Relaxed structures: In4GaAl2As7

In In4GaAl2As7, one As atom in 21 (site 3 of 7) was replaced by Si, Ge or Sb. All runs used one cell of 42 atoms, in which the atoms and the lattice relaxed.

In4GaAl2As7 (Cm), relaxed in r2SCAN:
{"group": "Cm", "cell": {"a": 13.859, "b": 4.182, "c": 12.565, "beta": 95.76}, "sites": [["Al", "2a", 0.036, 0, 0.3869], ["Al", "2a", 0.1769, 0, 0.9665], ["As", "2a", 0.008, 0, 0.0154], ["As", "2a", 0.0668, 0.5, 0.2871], ["As", "2a", 0.1373, 0, 0.5592], ["As", "2a", 0.206, 0.5, 0.8674], ["As", "2a", 0.2918, 0, 0.1289], ["As", "2a", 0.3656, 0.5, 0.4213], ["As", "2a", 0.4241, 0, 0.7194], ["Ga", "2a", 0.4685, 0, 0.1115], ["In", "2a", 0.1051, 0.5, 0.6771], ["In", "2a", 0.2502, 0.5, 0.2421], ["In", "2a", 0.3224, 0, 0.5321], ["In", "2a", 0.3913, 0.5, 0.835]]}

In4GaAl2As7 (Cm), relaxed in PBEsol:
{"group": "Cm", "cell": {"a": 13.82, "b": 4.175, "c": 12.52, "beta": 95.71}, "sites": [["Al", "2a", 0.0362, 0, 0.3869], ["Al", "2a", 0.1768, 0, 0.9662], ["As", "2a", 0.0077, 0, 0.0154], ["As", "2a", 0.067, 0.5, 0.2869], ["As", "2a", 0.1375, 0, 0.5597], ["As", "2a", 0.2061, 0.5, 0.8671], ["As", "2a", 0.2918, 0, 0.1291], ["As", "2a", 0.3653, 0.5, 0.4214], ["As", "2a", 0.4242, 0, 0.7195], ["Ga", "2a", 0.4684, 0, 0.1114], ["In", "2a", 0.1052, 0.5, 0.6771], ["In", "2a", 0.2501, 0.5, 0.242], ["In", "2a", 0.3225, 0, 0.5323], ["In", "2a", 0.3915, 0.5, 0.8351]]}

Si substituting for As (site 3 of 7) in In4GaAl2As7 (Cm), 1 in 21, relaxed in r2SCAN:
42
Lattice="-6.9338 6.2782 0.0028 6.9339 6.2782 -0.0028 1.2657 0 -12.4835" pbc="T T T"
As 1.36 4.191 -12.294
As -5.58 6.278 -12.294
As 1.36 8.365 -12.293
Ga 0.693 2.099 -11.098
Ga 0.693 10.457 -11.098
Ga 0.708 6.278 -11.028
As 5.165 4.202 -10.861
As -1.779 6.278 -10.88
As 5.165 8.354 -10.861
In -2.503 4.181 -9.466
In -2.502 8.375 -9.466
In 4.329 6.278 -9.445
As 1.833 2.085 -8.901
Si 1.817 6.278 -8.892
As 1.833 10.471 -8.901
Al 1.282 4.203 -7.689
Al -5.652 6.278 -7.66
Al 1.282 8.353 -7.689
As -1.132 4.169 -7.219
As 5.811 6.278 -7.244
As -1.132 8.387 -7.219
In 5.046 4.2 -5.852
In -1.862 6.278 -5.857
In 5.046 8.356 -5.852
As 2.449 4.18 -5.501
As -4.463 6.278 -5.498
As 2.449 8.376 -5.501
In 1.871 2.091 -4.026
In 1.866 6.278 -4.033
In 1.871 10.466 -4.026
As -0.697 2.088 -3.51
As -0.7 6.278 -3.506
As -0.697 10.469 -3.51
In -1.292 4.183 -2.058
In 5.631 6.278 -2.061
In -1.291 8.373 -2.058
As 3.022 6.278 -1.654
As -3.901 4.185 -1.647
As -3.901 8.371 -1.647
Al 2.503 4.186 -0.403
Al -4.443 6.278 -0.414
Al 2.503 8.37 -0.403

Si substituting for As (site 3 of 7) in In4GaAl2As7 (Cm), 1 in 21, relaxed in PBEsol:
42
Lattice="-6.9139 6.2668 -0.0003 6.9135 6.2664 -0.0003 1.2571 0.0006 -12.4362" pbc="T T T"
As 1.347 4.187 -12.245
As -5.573 6.267 -12.249
As 1.347 8.348 -12.245
Ga 0.687 2.097 -11.058
Ga 0.687 10.438 -11.058
Ga 0.701 6.268 -10.988
As 5.146 4.196 -10.813
As -1.776 6.267 -10.838
As 5.146 8.338 -10.814
In -2.499 4.175 -9.433
In 4.311 6.267 -9.41
In -2.5 8.359 -9.433
As 1.827 2.082 -8.868
Si 1.81 6.267 -8.858
As 1.827 10.452 -8.869
Al 1.278 4.197 -7.662
Al 1.278 8.337 -7.663
Al -5.637 6.267 -7.634
As -1.135 4.16 -7.192
As 5.785 6.267 -7.216
As -1.135 8.374 -7.192
In 5.025 4.194 -5.827
In -1.858 6.267 -5.837
In 5.025 8.34 -5.827
As 2.438 4.172 -5.476
As -4.45 6.267 -5.474
As 2.438 8.361 -5.476
In 1.864 2.087 -4.01
In 1.858 6.267 -4.018
In 1.864 10.447 -4.01
As -0.695 2.083 -3.497
As -0.699 6.267 -3.492
As -0.696 10.45 -3.497
In -1.287 4.175 -2.051
In 5.614 6.267 -2.051
In -1.287 8.359 -2.052
As 3.014 6.267 -1.652
As -3.888 4.177 -1.646
As -3.888 8.356 -1.646
Al 2.495 4.179 -0.403
Al -4.432 6.267 -0.417
Al 2.495 8.354 -0.403

Ge substituting for As (site 3 of 7) in In4GaAl2As7 (Cm), 1 in 21, relaxed in r2SCAN:
42
Lattice="-6.9375 6.2822 0.0025 6.9375 6.2822 -0.0025 1.2658 0 -12.49" pbc="T T T"
As 1.363 4.192 -12.305
As -5.585 6.282 -12.303
As 1.363 8.372 -12.305
Ga 0.694 2.101 -11.107
Ga 0.699 6.282 -11.054
Ga 0.694 10.463 -11.107
As 5.17 4.202 -10.87
As -1.785 6.282 -10.887
As 5.17 8.363 -10.87
In -2.502 4.183 -9.472
In 4.351 6.282 -9.453
In -2.502 8.381 -9.472
As 1.835 2.081 -8.909
Ge 1.812 6.282 -8.88
As 1.835 10.483 -8.909
Al 1.277 4.185 -7.682
Al -5.653 6.282 -7.662
Al 1.277 8.379 -7.682
As -1.137 4.169 -7.221
As 5.818 6.282 -7.242
As -1.137 8.395 -7.221
In 5.045 4.205 -5.854
In -1.861 6.282 -5.86
In 5.045 8.36 -5.854
As 2.449 4.181 -5.498
As -4.463 6.282 -5.5
As 2.449 8.383 -5.498
In 1.872 2.089 -4.025
In 1.863 6.282 -4.035
In 1.872 10.475 -4.025
As -0.697 2.087 -3.513
As -0.702 6.282 -3.507
As -0.697 10.477 -3.513
In -1.293 4.184 -2.063
In 5.633 6.282 -2.063
In -1.293 8.381 -2.063
As 3.024 6.282 -1.656
As -3.902 4.189 -1.647
As -3.902 8.376 -1.647
Al 2.506 4.189 -0.406
Al -4.448 6.282 -0.415
Al 2.506 8.375 -0.406

Ge substituting for As (site 3 of 7) in In4GaAl2As7 (Cm), 1 in 21, relaxed in PBEsol:
42
Lattice="-6.9179 6.2714 -0.0006 6.9177 6.2711 0.0002 1.257 0.0003 -12.4431" pbc="T T T"
As 1.35 4.188 -12.258
As -5.58 6.272 -12.259
As 1.35 8.356 -12.258
Ga 0.688 2.099 -11.067
Ga 0.688 10.444 -11.067
Ga 0.692 6.272 -11.015
As 5.152 4.196 -10.823
As -1.783 6.272 -10.846
As 5.152 8.347 -10.823
In -2.499 4.177 -9.439
In 4.334 6.272 -9.418
In -2.499 8.367 -9.439
As 1.829 2.078 -8.876
As 1.829 10.465 -8.877
Ge 1.804 6.271 -8.846
Al 1.273 4.176 -7.654
Al 1.272 8.367 -7.655
Al -5.637 6.272 -7.635
As -1.141 4.16 -7.194
As 5.793 6.271 -7.214
As -1.141 8.382 -7.194
In 5.025 4.199 -5.829
In -1.857 6.271 -5.839
In 5.025 8.344 -5.829
As 2.437 4.174 -5.472
As -4.45 6.271 -5.475
As 2.437 8.369 -5.472
In 1.866 2.085 -4.008
In 1.855 6.271 -4.019
In 1.866 10.457 -4.008
As -0.696 2.083 -3.501
As -0.702 6.271 -3.493
As -0.696 10.46 -3.501
In -1.288 4.175 -2.056
In 5.616 6.271 -2.054
In -1.288 8.368 -2.056
As 3.016 6.271 -1.654
As -3.889 4.181 -1.645
As -3.889 8.361 -1.645
Al 2.499 4.183 -0.405
Al -4.438 6.271 -0.418
Al 2.499 8.36 -0.406

Sb substituting for As (site 3 of 7) in In4GaAl2As7 (Cm), 1 in 21, relaxed in r2SCAN:
42
Lattice="-6.954 6.3003 0.0018 6.954 6.3003 -0.0018 1.2675 0 -12.5502" pbc="T T T"
As 1.363 4.193 -12.403
As -5.604 6.3 -12.366
As 1.363 8.408 -12.403
Ga 0.638 6.3 -11.262
Ga 0.702 2.113 -11.17
Ga 0.702 10.488 -11.17
As 5.191 4.183 -10.954
As 5.191 8.418 -10.954
As -1.818 6.3 -10.938
In -2.502 4.193 -9.511
In 4.573 6.3 -9.54
In -2.502 8.408 -9.511
As 1.841 2.068 -8.957
As 1.841 10.533 -8.957
Sb 1.847 6.3 -8.939
Al -5.654 6.3 -7.682
Al 1.248 4.076 -7.62
Al 1.248 8.525 -7.62
As -1.164 4.178 -7.242
As 5.848 6.3 -7.247
As -1.164 8.423 -7.242
In 5.047 4.217 -5.87
In -1.868 6.3 -5.868
In 5.047 8.384 -5.87
As 2.452 4.183 -5.481
As -4.47 6.3 -5.519
As 2.452 8.418 -5.481
In 1.873 2.08 -4.023
In 1.845 6.3 -4.041
In 1.873 10.52 -4.023
As -0.705 2.084 -3.536
As -0.716 6.3 -3.515
As -0.705 10.517 -3.536
In -1.308 4.18 -2.098
In 5.644 6.3 -2.076
In -1.308 8.421 -2.098
As 3.033 6.3 -1.669
As -3.917 4.205 -1.648
As -3.917 8.395 -1.648
Al 2.51 4.205 -0.429
Al -4.466 6.3 -0.415
Al 2.51 8.396 -0.429

Sb substituting for As (site 3 of 7) in In4GaAl2As7 (Cm), 1 in 21, relaxed in PBEsol:
42
Lattice="-6.9341 6.2887 -0.0018 6.9342 6.2887 0.0018 1.2575 0 -12.504" pbc="T T T"
As 1.349 4.186 -12.356
As 1.349 8.391 -12.356
As -5.6 6.289 -12.323
Ga 0.629 6.289 -11.221
Ga 0.694 2.109 -11.131
Ga 0.694 10.468 -11.131
As 5.17 4.175 -10.91
As -1.819 6.289 -10.896
As 5.17 8.402 -10.91
In -2.5 4.185 -9.479
In 4.553 6.289 -9.504
In -2.5 8.393 -9.479
As 1.834 2.064 -8.928
Sb 1.838 6.289 -8.904
As 1.834 10.514 -8.928
Al -5.639 6.289 -7.658
Al 1.243 4.067 -7.592
Al 1.243 8.51 -7.592
As -1.169 4.171 -7.216
As 5.824 6.289 -7.217
As -1.169 8.406 -7.216
In 5.029 4.209 -5.846
In -1.864 6.289 -5.845
In 5.029 8.369 -5.846
As 2.443 4.176 -5.454
As -4.458 6.289 -5.496
As 2.443 8.402 -5.454
In 1.868 2.076 -4.007
In 1.835 6.289 -4.025
In 1.868 10.501 -4.007
As -0.703 2.079 -3.524
As -0.717 6.289 -3.499
As -0.703 10.498 -3.524
In -1.304 4.17 -2.09
In 5.629 6.289 -2.067
In -1.304 8.407 -2.09
As 3.026 6.289 -1.668
As -3.904 4.197 -1.646
As -3.904 8.38 -1.646
Al 2.502 4.198 -0.43
Al -4.456 6.289 -0.418
Al 2.502 8.379 -0.43
